Relaxed structures: Ir3Si

In Ir3Si, one Ir atom in 24 (12-fold site) was replaced by Mo, Sn or Bi. All runs used one cell of 32 atoms, in which the atoms and the lattice relaxed.

Ir3Si (I4/mcm), relaxed in r2SCAN+SOC (our DFT code):
{"group": "I4/mcm", "cell": {"a": 5.243, "c": 7.982}, "sites": [["Ir", "4a", 0, 0, 0.25], ["Ir", "8h", 0.1837, 0.3163, 0], ["Si", "4b", 0, 0.5, 0.25]]}

Ir3Si (I4/mcm), relaxed in SCAN+rVV10 (VASP):
{"group": "I4/mcm", "cell": {"a": 5.166, "c": 7.907}, "sites": [["Ir", "4a", 0, 0, 0.25], ["Ir", "8h", 0.1857, 0.3144, 0], ["Si", "4b", 0, 0.5, 0.25]]}

Mo substituting for Ir (12-fold site) in Ir3Si (I4/mcm), 1 in 24, relaxed in r2SCAN (our DFT code):
{"group": "I422", "cell": {"a": 7.449, "c": 15.905}, "sites": [["Ir", "2b", 0, 0, 0.5], ["Ir", "4c", 0, 0.5, 0], ["Ir", "4d", 0, 0.5, 0.25], ["Ir", "4e", 0, 0, 0.2485], ["Ir", "16k", 0.065, 0.2514, 0.3735], ["Ir", "16k", 0.0682, 0.2487, 0.8779], ["Mo", "2a", 0, 0, 0], ["Si", "8g", 0.2396, 0.2396, 0.5], ["Si", "8j", 0.2494, 0.2506, 0.75]]}

Mo substituting for Ir (12-fold site) in Ir3Si (I4/mcm), 1 in 24, relaxed in PBEsol (our DFT code):
{"group": "I422", "cell": {"a": 7.415, "c": 15.897}, "sites": [["Ir", "2b", 0, 0, 0.5], ["Ir", "4c", 0, 0.5, 0], ["Ir", "4d", 0, 0.5, 0.25], ["Ir", "4e", 0, 0, 0.2486], ["Ir", "16k", 0.064, 0.2514, 0.3735], ["Ir", "16k", 0.0668, 0.2488, 0.8777], ["Mo", "2a", 0, 0, 0], ["Si", "8g", 0.2405, 0.2405, 0.5], ["Si", "8j", 0.2495, 0.2505, 0.75]]}

Mo substituting for Ir (12-fold site) in Ir3Si (I4/mcm), 1 in 24, relaxed in r2SCAN+SOC (our DFT code):
{"group": "I422", "cell": {"a": 7.448, "c": 15.914}, "sites": [["Ir", "2b", 0, 0, 0.5], ["Ir", "4c", 0, 0.5, 0], ["Ir", "4d", 0, 0.5, 0.25], ["Ir", "4e", 0, 0, 0.2485], ["Ir", "16k", 0.0651, 0.2514, 0.3734], ["Ir", "16k", 0.0683, 0.2487, 0.8778], ["Mo", "2a", 0, 0, 0], ["Si", "8g", 0.2398, 0.2398, 0.5], ["Si", "8j", 0.2491, 0.2509, 0.75]]}

Mo substituting for Ir (12-fold site) in Ir3Si (I4/mcm), 1 in 24, relaxed in SCAN+rVV10 (VASP):
{"group": "I422", "cell": {"a": 7.341, "c": 15.779}, "sites": [["Ir", "2b", 0, 0, 0.5], ["Ir", "4c", 0, 0.5, 0], ["Ir", "4d", 0, 0.5, 0.25], ["Ir", "4e", 0, 0, 0.2485], ["Ir", "16k", 0.0633, 0.2516, 0.3734], ["Ir", "16k", 0.0671, 0.2489, 0.8775], ["Mo", "2a", 0, 0, 0], ["Si", "8g", 0.2395, 0.2395, 0.5], ["Si", "8j", 0.2494, 0.2506, 0.75]]}

Mo substituting for Ir (12-fold site) in Ir3Si (I4/mcm), 1 in 24, relaxed in HSE06 (our DFT code):
{"group": "I422", "cell": {"a": 7.408, "c": 15.861}, "sites": [["Ir", "2b", 0, 0, 0.5], ["Ir", "4c", 0, 0.5, 0], ["Ir", "4d", 0, 0.5, 0.25], ["Ir", "4e", 0, 0, 0.2489], ["Ir", "16k", 0.0649, 0.2515, 0.3736], ["Ir", "16k", 0.068, 0.2488, 0.8778], ["Mo", "2a", 0, 0, 0], ["Si", "8g", 0.2398, 0.2398, 0.5], ["Si", "8j", 0.2495, 0.2505, 0.75]]}

Sn substituting for Ir (12-fold site) in Ir3Si (I4/mcm), 1 in 24, relaxed in r2SCAN (our DFT code):
{"group": "I422", "cell": {"a": 7.497, "c": 15.853}, "sites": [["Ir", "2b", 0, 0, 0.5], ["Ir", "4c", 0, 0.5, 0], ["Ir", "4d", 0, 0.5, 0.25], ["Ir", "4e", 0, 0, 0.2473], ["Ir", "16k", 0.0631, 0.2505, 0.373], ["Ir", "16k", 0.0715, 0.2497, 0.876], ["Si", "8g", 0.2326, 0.2326, 0.5], ["Si", "8j", 0.2475, 0.2525, 0.25], ["Sn", "2a", 0, 0, 0]]}

Sn substituting for Ir (12-fold site) in Ir3Si (I4/mcm), 1 in 24, relaxed in PBEsol (our DFT code):
{"group": "I422", "cell": {"a": 7.459, "c": 15.86}, "sites": [["Ir", "2b", 0, 0, 0.5], ["Ir", "4c", 0, 0.5, 0], ["Ir", "4d", 0, 0.5, 0.25], ["Ir", "4e", 0, 0, 0.2475], ["Ir", "16k", 0.0627, 0.2505, 0.3731], ["Ir", "16k", 0.07, 0.25, 0.8759], ["Si", "8g", 0.2332, 0.2332, 0.5], ["Si", "8j", 0.2479, 0.2521, 0.25], ["Sn", "2a", 0, 0, 0]]}

Sn substituting for Ir (12-fold site) in Ir3Si (I4/mcm), 1 in 24, relaxed in r2SCAN+SOC (our DFT code):
{"group": "I422", "cell": {"a": 7.494, "c": 15.867}, "sites": [["Ir", "2b", 0, 0, 0.5], ["Ir", "4c", 0, 0.5, 0], ["Ir", "4d", 0, 0.5, 0.25], ["Ir", "4e", 0, 0, 0.2473], ["Ir", "16k", 0.0632, 0.2506, 0.373], ["Ir", "16k", 0.0717, 0.2496, 0.8761], ["Si", "8g", 0.2326, 0.2326, 0.5], ["Si", "8j", 0.2477, 0.2523, 0.25], ["Sn", "2a", 0, 0, 0]]}

Sn substituting for Ir (12-fold site) in Ir3Si (I4/mcm), 1 in 24, relaxed in SCAN+rVV10 (VASP):
{"group": "I422", "cell": {"a": 7.382, "c": 15.751}, "sites": [["Ir", "2b", 0, 0, 0.5], ["Ir", "4c", 0, 0.5, 0], ["Ir", "4d", 0, 0.5, 0.25], ["Ir", "4e", 0, 0, 0.2472], ["Ir", "16k", 0.0619, 0.2507, 0.3729], ["Ir", "16k", 0.0706, 0.2499, 0.876], ["Si", "8g", 0.2327, 0.2327, 0.5], ["Si", "8j", 0.2483, 0.2517, 0.25], ["Sn", "2a", 0, 0, 0]]}

Sn substituting for Ir (12-fold site) in Ir3Si (I4/mcm), 1 in 24, relaxed in HSE06 (our DFT code):
{"group": "I422", "cell": {"a": 7.459, "c": 15.795}, "sites": [["Ir", "2b", 0, 0, 0.5], ["Ir", "4c", 0, 0.5, 0], ["Ir", "4d", 0, 0.5, 0.25], ["Ir", "4e", 0, 0, 0.2472], ["Ir", "16k", 0.0627, 0.2505, 0.373], ["Ir", "16k", 0.0715, 0.2497, 0.876], ["Si", "8g", 0.2325, 0.2325, 0.5], ["Si", "8j", 0.2472, 0.2528, 0.25], ["Sn", "2a", 0, 0, 0]]}

Bi substituting for Ir (12-fold site) in Ir3Si (I4/mcm), 1 in 24, relaxed in r2SCAN (our DFT code):
{"group": "I422", "cell": {"a": 7.527, "c": 15.872}, "sites": [["Bi", "2a", 0, 0, 0], ["Ir", "2b", 0, 0, 0.5], ["Ir", "4c", 0, 0.5, 0], ["Ir", "4d", 0, 0.5, 0.25], ["Ir", "4e", 0, 0, 0.2477], ["Ir", "16k", 0.063, 0.2505, 0.3729], ["Ir", "16k", 0.0728, 0.2517, 0.8744], ["Si", "8g", 0.2292, 0.2292, 0.5], ["Si", "8j", 0.2454, 0.2546, 0.25]]}

Bi substituting for Ir (12-fold site) in Ir3Si (I4/mcm), 1 in 24, relaxed in PBEsol (our DFT code):
{"group": "I422", "cell": {"a": 7.486, "c": 15.887}, "sites": [["Bi", "2a", 0, 0, 0], ["Ir", "2b", 0, 0, 0.5], ["Ir", "4c", 0, 0.5, 0], ["Ir", "4d", 0, 0.5, 0.25], ["Ir", "4e", 0, 0, 0.2478], ["Ir", "16k", 0.0626, 0.2505, 0.3729], ["Ir", "16k", 0.0709, 0.2519, 0.8744], ["Si", "8g", 0.2299, 0.2299, 0.5], ["Si", "8j", 0.2462, 0.2538, 0.25]]}

Bi substituting for Ir (12-fold site) in Ir3Si (I4/mcm), 1 in 24, relaxed in r2SCAN+SOC (our DFT code):
{"group": "I422", "cell": {"a": 7.527, "c": 15.878}, "sites": [["Bi", "2a", 0, 0, 0], ["Ir", "2b", 0, 0, 0.5], ["Ir", "4c", 0, 0.5, 0], ["Ir", "4d", 0, 0.5, 0.25], ["Ir", "4e", 0, 0, 0.2476], ["Ir", "16k", 0.0631, 0.2505, 0.3729], ["Ir", "16k", 0.073, 0.2517, 0.8744], ["Si", "8g", 0.2291, 0.2291, 0.5], ["Si", "8j", 0.2456, 0.2544, 0.25]]}

Bi substituting for Ir (12-fold site) in Ir3Si (I4/mcm), 1 in 24, relaxed in SCAN+rVV10 (VASP):
{"group": "I422", "cell": {"a": 7.411, "c": 15.773}, "sites": [["Bi", "2a", 0, 0, 0], ["Ir", "2b", 0, 0, 0.5], ["Ir", "4c", 0, 0.5, 0], ["Ir", "4d", 0, 0.5, 0.25], ["Ir", "4e", 0, 0, 0.2476], ["Ir", "16k", 0.062, 0.2506, 0.3728], ["Ir", "16k", 0.0716, 0.2521, 0.8744], ["Si", "8g", 0.2296, 0.2296, 0.5], ["Si", "8j", 0.2463, 0.2537, 0.25]]}

Bi substituting for Ir (12-fold site) in Ir3Si (I4/mcm), 1 in 24, relaxed in HSE06 (our DFT code):
{"group": "I422", "cell": {"a": 7.488, "c": 15.804}, "sites": [["Bi", "2a", 0, 0, 0], ["Ir", "2b", 0, 0, 0.5], ["Ir", "4c", 0, 0.5, 0], ["Ir", "4d", 0, 0.5, 0.25], ["Ir", "4e", 0, 0, 0.2475], ["Ir", "16k", 0.0625, 0.2505, 0.3728], ["Ir", "16k", 0.0726, 0.2514, 0.8747], ["Si", "8g", 0.2292, 0.2292, 0.5], ["Si", "8j", 0.2455, 0.2545, 0.25]]}
